Computed properties of PdAgC4N4 (Cmcm)

This crystal was built from NiCuC4N4 (Cmcm) by replacing Cu by Ag, then replacing Ni by Pd.

Method
r2SCAN+D3(BJ): meta-GGA DFT (our DFT code), gave the structure
rVV10: plane-wave DFT (our DFT code), relaxed for itself

Computing times, on virtual CPUs of a shared AMD EPYC server
Method | k-points | One run
r2SCAN+D3(BJ) (our DFT code) | 4×4×5 | 79 s on 1 CPU
rVV10 (our DFT code) | 4×4×5 | 43 s on 1 CPU
r2SCAN+rVV10 (our DFT code) | 4×4×5 | 51 s on 1 CPU
mTASK (VASP) | 4×4×5 | not given
HSE06+D3(BJ) (VASP) | 3×3×3 | not given
One run is the wall time to compute the 20-atom cell from scratch, at fixed geometry with those k-points, plus any analysis of its bands, orbitals and charges, which differs between methods.

The formation energy's elemental references include diamond-cubic C. The density of states is a broadened average over interpolated bands, and can be 20% or more from the value at the Fermi level itself.

Structure
The crystal is orthorhombic (Cmcm). Its primitive cell in POSCAR format:
PdAgC4N4
1.0
5.238 -5.2625 0
5.238 5.2625 0
0 0 6.3354
C N Pd Ag
8 8 2 2
Direct
0.587 0.413 0.75
0.413 0.587 0.25
0.2108 0.7892 0.75
0.7892 0.2108 0.25
0.5879 0.7903 0.75
0.4121 0.2097 0.25
0.7903 0.5879 0.25
0.2097 0.4121 0.75
0.697 0.303 0.75
0.303 0.697 0.25
0.1007 0.8993 0.75
0.8993 0.1007 0.25
0.0989 0.3022 0.75
0.9011 0.6978 0.25
0.3022 0.0989 0.25
0.6978 0.9011 0.75
0.3992 0.6008 0.75
0.6008 0.3992 0.25
0.8982 0.1018 0.75
0.1018 0.8982 0.25

Stability
At 0 K, r2SCAN+D3(BJ) finds a vibration that is very soft or unstable. In r2SCAN+D3(BJ) it is unstable against its elements.

Properties
Property | r2SCAN+D3(BJ) | rVV10
Formation energy (eV/atom) | 0.546 | 0.480
Volume per atom (Å³) | 17.46 | 18.07
Density of states within 0.4 eV of E_F (states/eV per atom) | 0.27 | 0.28
Highest phonon at Γ (cm⁻¹) | 2264 | 2189

It has no band gap in r2SCAN+D3(BJ), and the states at the Fermi level are mainly Ag d and N p. The hybrid HSE06+D3(BJ) in our DFT code has no result, as its dispersion term jumps near this geometry.